Relaxed structures: Zn8SeTe7

One point defect at a time was put into Zn8SeTe7: Te vacancy (site 2 of 5); Te vacancy (site 4 of 5); Zn interstitial. The perfect cell has 32 atoms. Its lattice was held, and the atoms relaxed.

Zn8SeTe7 (Cm), relaxed in r2SCAN:
{"group": "Cm", "cell": {"a": 14.072, "b": 8.547, "c": 10.214, "beta": 133.54}, "sites": [["Se", "2a", 0.3961, 0.5, 0.6679], ["Te", "2a", 0.3957, 0, 0.6668], ["Te", "2a", 0.4782, 0.5, 0.3362], ["Te", "2a", 0.4846, 0, 0.3357], ["Te", "4b", 0.1461, 0.2489, 0.1658], ["Te", "4b", 0.2282, 0.2493, 0.8309], ["Zn", "2a", 0.0741, 0, 0.6678], ["Zn", "2a", 0.0818, 0.5, 0.6661], ["Zn", "2a", 0.1653, 0, 0.3343], ["Zn", "2a", 0.1782, 0.5, 0.3467], ["Zn", "4b", 0.3341, 0.2483, 0.1664], ["Zn", "4b", 0.4146, 0.2595, 0.8261]]}

Zn8SeTe7 (Cm), relaxed in PBEsol:
{"group": "Cm", "cell": {"a": 13.959, "b": 8.482, "c": 10.134, "beta": 133.53}, "sites": [["Se", "2a", 0.3961, 0.5, 0.668], ["Te", "2a", 0.3957, 0, 0.667], ["Te", "2a", 0.4782, 0.5, 0.3363], ["Te", "2a", 0.4847, 0, 0.3358], ["Te", "4b", 0.146, 0.2489, 0.1657], ["Te", "4b", 0.2281, 0.2492, 0.8308], ["Zn", "2a", 0.0741, 0, 0.6679], ["Zn", "2a", 0.0818, 0.5, 0.6661], ["Zn", "2a", 0.1652, 0, 0.3343], ["Zn", "2a", 0.1785, 0.5, 0.3467], ["Zn", "4b", 0.3341, 0.2482, 0.1664], ["Zn", "4b", 0.4146, 0.2595, 0.8261]]}

A neutral Te vacancy (site 2 of 5) in Zn8SeTe7 (Cm), 32-atom cell, relaxed in r2SCAN:
31
Lattice="0 -8.5473 0 0.0002 4.2736 7.4041 -14.0717 0 -0.0004" pbc="T T T"
Te -4.288 -2.05 1.049
Te -11.37 -6.393 1.239
Te -4.404 -6.369 1.225
Te -11.392 -2.151 1.243
Zn -6.98 -2.169 1.219
Zn -13.998 -6.473 1.283
Zn -7.061 -6.294 1.266
Zn -13.915 -2.144 1.827
Se -7.886 -4.215 2.418
Zn -3.54 -4.172 2.378
Zn -10.504 0.008 2.48
Te -7.862 0.019 2.462
Zn -3.461 0 2.451
Se -0.881 -0.016 2.451
Te -0.914 -4.375 2.578
Zn -10.393 -4.277 2.56
Zn -13.983 -0.497 4.641
Zn -7.111 -4.204 4.797
Te -4.479 -4.135 4.835
Te -11.6 -4.265 4.892
Te -11.466 0.01 4.944
Zn -6.927 0.083 4.927
Te -4.251 0.202 4.937
Zn -1.059 -4.916 5.312
Zn -3.057 2.396 6.015
Zn -10.554 -2.213 6.118
Te -7.906 -2.059 6.144
Zn -3.574 -2.026 6.134
Te -7.934 2.194 6.14
Zn -10.577 2.256 6.103
Te -0.93 -2.28 6.218

A neutral Te vacancy (site 2 of 5) in Zn8SeTe7 (Cm), 32-atom cell, relaxed in PBEsol:
31
Lattice="0 -8.4817 0 0.0003 4.2408 7.3472 -13.9592 0 -0.0005" pbc="T T T"
Te -4.251 -2.034 1.022
Te -11.275 -6.349 1.231
Te -4.375 -6.318 1.215
Zn -6.923 -2.158 1.21
Te -11.295 -2.14 1.239
Zn -13.888 -6.413 1.267
Zn -7.014 -6.246 1.256
Zn -13.811 -2.11 1.805
Se -7.831 -4.185 2.408
Zn -3.509 -4.135 2.354
Te -7.792 0.014 2.445
Zn -3.444 0 2.431
Se -0.891 0.007 2.42
Zn -10.414 0.002 2.467
Zn -10.327 -4.25 2.552
Te -0.904 -4.335 2.563
Zn -13.883 -0.47 4.6
Zn -7.041 -4.181 4.765
Te -4.423 -4.111 4.802
Te -11.575 -4.247 4.86
Te -11.37 0.002 4.91
Zn -6.87 0.08 4.895
Te -4.212 0.214 4.906
Zn -0.969 -4.879 5.268
Zn -2.992 2.384 5.962
Zn -10.487 -2.212 6.067
Te -7.851 -2.053 6.093
Zn -3.543 -2.006 6.086
Zn -10.505 2.235 6.058
Te -7.879 2.175 6.096
Te -0.92 -2.265 6.163

A neutral Te vacancy (site 4 of 5) in Zn8SeTe7 (Cm), 32-atom cell, relaxed in r2SCAN:
31
Lattice="0 -8.5473 0 0.0002 4.2736 7.4041 -14.0717 0 -0.0004" pbc="T T T"
Zn -0.073 -6.47 1.134
Zn -0.073 -2.078 1.134
Te -4.392 -6.418 1.189
Te -4.392 -2.129 1.189
Te -11.476 -6.427 1.374
Zn -7.059 -6.439 1.375
Te -11.476 -2.12 1.374
Zn -7.059 -2.108 1.375
Se -0.889 0 2.268
Zn -10.324 -4.274 2.437
Zn -3.511 -4.274 2.429
Te -0.884 -4.274 2.392
Zn -3.366 0 2.377
Se -7.854 -4.274 2.461
Te -8.178 0 2.519
Zn -11.551 0 3.187
Zn -13.627 0 4.523
Zn -7.05 -4.274 4.836
Zn -7.019 0 4.818
Te -4.375 0 4.838
Te -11.443 -4.274 4.878
Te -4.392 -4.274 4.902
Zn -0.084 -4.274 4.905
Te -0.784 -2.019 6
Te -0.784 2.019 6
Zn -3.453 -2.109 6.107
Zn -3.453 2.109 6.107
Te -7.866 -2.125 6.202
Te -7.866 2.125 6.202
Zn -10.379 -2.57 6.507
Zn -10.379 2.57 6.507

A neutral Te vacancy (site 4 of 5) in Zn8SeTe7 (Cm), 32-atom cell, relaxed in PBEsol:
31
Lattice="0 -8.4817 0 0.0003 4.2408 7.3472 -13.9592 0 -0.0005" pbc="T T T"
Zn -0.07 -6.42 1.118
Zn -0.07 -2.062 1.118
Te -4.371 -6.38 1.188
Te -4.371 -2.102 1.188
Te -11.383 -6.386 1.361
Zn -7.028 -6.394 1.377
Te -11.383 -2.095 1.361
Zn -7.028 -2.088 1.377
Se -0.858 0 2.262
Zn -10.248 -4.241 2.401
Zn -3.496 -4.241 2.408
Te -0.886 -4.241 2.366
Zn -3.322 0 2.371
Se -7.791 -4.241 2.451
Te -8.186 0 2.525
Zn -11.319 0 3.166
Zn -13.446 0 4.463
Te -11.377 -4.241 4.812
Zn -6.989 -4.241 4.811
Zn -6.975 0 4.793
Te -4.35 0 4.802
Te -4.35 -4.241 4.873
Zn -0.108 -4.241 4.869
Te -0.769 -1.981 5.943
Te -0.769 1.981 5.943
Zn -3.423 -2.088 6.068
Zn -3.423 2.088 6.068
Te -7.803 -2.112 6.164
Te -7.803 2.112 6.164
Zn -10.315 -2.545 6.429
Zn -10.315 2.545 6.429

A neutral Zn interstitial in Zn8SeTe7 (Cm), 32-atom cell, relaxed in r2SCAN:
33
Lattice="0 -8.5473 0 0.0002 4.2736 7.4041 -14.0717 0 -0.0004" pbc="T T T"
Zn -5.938 0 0
Zn -0.006 -6.509 1.278
Te -11.429 -6.409 1.25
Te -4.381 -6.372 1.269
Zn -7.075 -6.311 1.304
Zn -7.075 -2.237 1.304
Te -4.381 -2.176 1.269
Te -11.429 -2.138 1.25
Zn -0.006 -2.039 1.278
Zn -3.38 0 2.448
Zn -10.438 -4.274 2.465
Se -7.954 -4.274 2.465
Zn -3.365 -4.274 2.466
Te -0.78 -4.274 2.463
Zn -10.555 0 2.484
Te -7.935 0 2.496
Se -0.876 0 2.456
Zn -7.121 -4.274 4.824
Zn -0.088 0 4.837
Zn -14.028 -4.274 4.945
Te -11.392 -4.274 4.928
Te -4.435 -4.274 4.86
Te -11.521 0 4.918
Zn -6.993 0 4.933
Te -4.359 0 4.908
Zn -3.529 -2.154 6.166
Zn -10.584 -2.111 6.169
Te -7.946 -2.106 6.169
Te -0.891 -2.149 6.177
Zn -10.584 2.111 6.169
Te -7.946 2.106 6.169
Te -0.891 2.149 6.177
Zn -3.529 2.154 6.166

A neutral Zn interstitial in Zn8SeTe7 (Cm), 32-atom cell, relaxed in PBEsol:
33
Lattice="0 -8.4817 0 0.0003 4.2408 7.3472 -13.9592 0 -0.0005" pbc="T T T"
Te -11.339 -6.36 1.241
Te -11.339 -2.121 1.241
Zn -0.01 -6.464 1.267
Zn -7.023 -6.251 1.3
Te -4.354 -6.33 1.256
Zn -7.023 -2.231 1.3
Te -4.354 -2.152 1.256
Zn -0.01 -2.018 1.267
Zn -10.365 -4.241 2.446
Se -7.897 -4.241 2.448
Zn -3.339 -4.241 2.444
Te -0.77 -4.241 2.442
Zn -3.35 0 2.428
Se -0.869 0 2.437
Zn -10.463 0 2.462
Te -7.858 0 2.47
Zn -7.072 -4.241 4.778
Te -4.408 -4.241 4.825
Zn -0.086 0 4.798
Zn -13.918 -4.241 4.908
Te -11.301 -4.241 4.891
Te -11.42 0 4.881
Zn -6.926 0 4.895
Te -4.317 0 4.871
Zn -10.495 -2.096 6.124
Te -7.871 -2.093 6.125
Zn -3.501 -2.141 6.119
Te -0.883 -2.131 6.129
Zn -10.495 2.096 6.124
Te -7.871 2.093 6.125
Zn -3.501 2.141 6.119
Te -0.883 2.131 6.129
Zn -5.904 -4.241 7.344
